Mg2Ge2C2SeS (Fmm2)

This crystal was derived from ZnGeCS (Pmm2; itself made from ZnSnP2 by substitution) by replacing Zn by Mg, then replacing 50% of the S by Se in an ordered pattern.

The geometry is from r2SCAN (VASP, 520 eV cutoff) under symmetry constraints. Single-point runs followed with the hybrid HSE06@PBE (GPAW). Values from PBEsol (GPAW) and the machine-learned potential PET-MAD-S 1.6 follow a separate relaxation.

Computing times, on virtual CPUs of a shared server
Method | k-points | One run
r2SCAN (VASP) | 6×6×6 | not given
r2SCAN (GPAW) | 6×6×6 | 4.7 min on 2 CPUs
PBEsol (GPAW) | 6×6×6 | 2 min on 2 CPUs
rSCAN (VASP) | 6×6×6 | not given
HSE06@PBE (GPAW) | 3×3×3 | 68 s on 2 CPUs
PET-MAD-S 1.6 | n/a | under 1 s on 1 CPU
One run is the wall time to compute the 8-atom cell from scratch, at fixed geometry with those k-points, plus any analysis of its bands, orbitals and charges, which differs between methods.

The formation energy's elemental references include diamond-cubic C and the S8 molecule.

Property | r2SCAN | HSE06@PBE | PBEsol | PET-MAD-S 1.6
Band gap (eV) | 0.78 | 1.23 | 0.41 | n/a
Formation energy (eV/atom) | −0.097 | n/a | 0.015 | −0.086
Volume per atom (Å³) | 17.37 | n/a | 17.39 | 17.44
Bulk modulus (GPa) | n/a | n/a | n/a | 85
Harmonic-mean electron mass (m_e) | 0.362 | n/a | 0.354 | n/a

In r2SCAN the gap is indirect; the valence edge is mainly C p.

At 0 K, PET-MAD-S 1.6 finds no imaginary vibration in a supercell of 64 atoms. Its r2SCAN energy of mixing from MgGeCS and MgGeCSe in the Pmm2 structure is +3 meV/atom.

Orthorhombic, Fmm2 (No. 42), with a = 6.742 Å, b = 7.374 Å, c = 11.180 Å
C 8b (1/4, 1/4, 0.1149)
Se 4a (0, 0, 0.8837)
S 4a (0, 0, 0.3879)
Mg 8d (0.242, 0, 0.2189)
Ge 8c (0, 0.255, 0.0304)

Mg has 2 C at 2.18, 1 S at 2.49 and 1 Se at 2.54 Å; Ge has 2 C at 1.93, 1 S at 2.41 and 1 Se at 2.50 Å.